Crystal record: Hf3Ni (P4/mmm)

Hf3Ni was built from Zr3Ni (P4/mmm) by replacing Zr by Hf.

PBEsol: plane-wave DFT (our DFT code), gave the structure
HSE06: hybrid DFT (our DFT code), relaxed for itself

Computing times, on virtual CPUs of a shared Intel Xeon server
Method | k-points | One run
PBEsol (our DFT code) | 11×11×5 | 34 s on 1 CPU
r2SCAN (our DFT code) | 11×11×5 | 45 s on 1 CPU
OFR2 (VASP) | 11×11×5 | not given
HSE06 (our DFT code) | 9×9×4 | 71 s on 4 CPUs
PBEsol+DMFT (w2dynamics) | 16×16×6 | not given
One run is the wall time to compute the 4-atom cell from scratch, at fixed geometry with those k-points, plus any analysis of its bands, orbitals and charges, which differs between methods. DMFT's k-points and times are for primitive cells, which can have fewer atoms, and one run covers its bands and all the iterations of its loop.

The properties listed below are for a state with no moment on Ni. The plasma energy is the unscreened one, from the bands' slopes on the Fermi surface, which was sampled on a fine grid of its own, and not on the k-mesh. It is not the plasmon's energy, which is shifted by transitions between bands. Among metals that have been measured, Drude fits to optical data mostly come within 10% of such values for simple and noble metals. They are up to about 40% lower for transition metals and their compounds, and lower still for strongly correlated ones. The mean over directions is a root mean square. Spin-orbit coupling can matter with Hf: in tests on metals with 5d elements, it lowered the plasma energy by 5% typically and 17% at most. The resistivity is only the part that phonons cause in a perfect, ordered crystal, by the Boltzmann equation with harmonic phonons and no thermal expansion. In tests, half of 74 compounds measured 1.1 to 2 times r2SCAN's value, or 1.2 to 2.1 times PBEsol's, in part from their defects. A quarter measured more, carbides often several times as much, and a few about a third less than was computed. Spin-orbit coupling is left out, and can matter with Hf: in tests with Ta, W, Re, Ir and Pt, leaving it out put the resistivity 4 to 36% low. With a mean free path under about 3 nm a real metal's resistivity begins to saturate. That is left out, and may be why PBEsol puts titanium's and vanadium's about 25% high. Vanadium's is 60% high in r2SCAN, which makes its coupling too strong. The mean over directions is the inverse of the mean conductivity, and is near a polycrystal's value. HSE06 tends to make a metal's bands too wide and its moments too large, so a GGA is often nearer to measurement.

data_Hf3Ni
_symmetry_space_group_name_H-M 'P4/mmm'
_symmetry_Int_Tables_number 123
_cell_length_a 3.142
_cell_length_b 3.142
_cell_length_c 7.41
_cell_angle_alpha 90
_cell_angle_beta 90
_cell_angle_gamma 90
loop_
_atom_site_label
_atom_site_fract_x
_atom_site_fract_y
_atom_site_fract_z
Ni1 0 0 0.5
Hf1 0 0 0
Hf2 0.5 0.5 0.2854

Formation energy (eV/atom): PBEsol gives −0.221, HSE06 gives −0.142
Volume per atom (Å³): PBEsol gives 18.29, HSE06 gives 19.08
Resistivity from phonons at 300 K (mean over directions), in μΩ cm: PBEsol gives 40.2
Drude plasma energy (mean over directions), in eV: PBEsol gives 4.13

It has no band gap in PBEsol. It has none in HSE06 either. r2SCAN in our DFT code disagrees on the resistivity from phonons at 300 K (mean over directions), giving 62.3 μΩ cm. Dynamical mean-field theory (PBEsol+DMFT in w2dynamics; U = 8.5 eV and J = 0.93 eV on Ni d) describes the paramagnet at 600 K. Such results depend on U and J. The paramagnet is a Fermi liquid. It has a mass enhancement of 1.1 and no large unscreened d moment.

At 0 K, PBEsol finds no imaginary vibration in a supercell of 128 atoms, though the machine-learned potential MACE-MPA-0 finds it unstable, with imaginary vibration in a supercell of 64 atoms (down to 67i cm⁻¹).